Relaxed structures: GaAl3N4

In GaAl3N4, every Al atom was replaced by Sc or In. Each began in the structure of GaAl3N4, and the atoms and the lattice relaxed within its symmetry.

GaAl3N4 (R-3m), relaxed in PBEsol (VASP):
{"group": "R-3m", "cell": {"a": 2.893, "c": 28.36}, "sites": [["Al", "3a", 0, 0, 0], ["Al", "6c", 0, 0, 0.2511], ["Ga", "3b", 0, 0, 0.5], ["N", "6c", 0, 0, 0.1226], ["N", "6c", 0, 0, 0.3744]]}

GaSc3N4 (R-3m), relaxed in PBEsol (VASP):
{"group": "R-3m", "cell": {"a": 3.137, "c": 30.254}, "sites": [["Ga", "3b", 0, 0, 0.5], ["N", "6c", 0, 0, 0.1277], ["N", "6c", 0, 0, 0.3762], ["Sc", "3a", 0, 0, 0], ["Sc", "6c", 0, 0, 0.2475]]}

GaIn3N4 (R-3m), relaxed in PBEsol (VASP):
{"group": "R-3m", "cell": {"a": 3.215, "c": 31.59}, "sites": [["Ga", "3b", 0, 0, 0.5], ["In", "3a", 0, 0, 0], ["In", "6c", 0, 0, 0.2473], ["N", "6c", 0, 0, 0.1301], ["N", "6c", 0, 0, 0.3763]]}
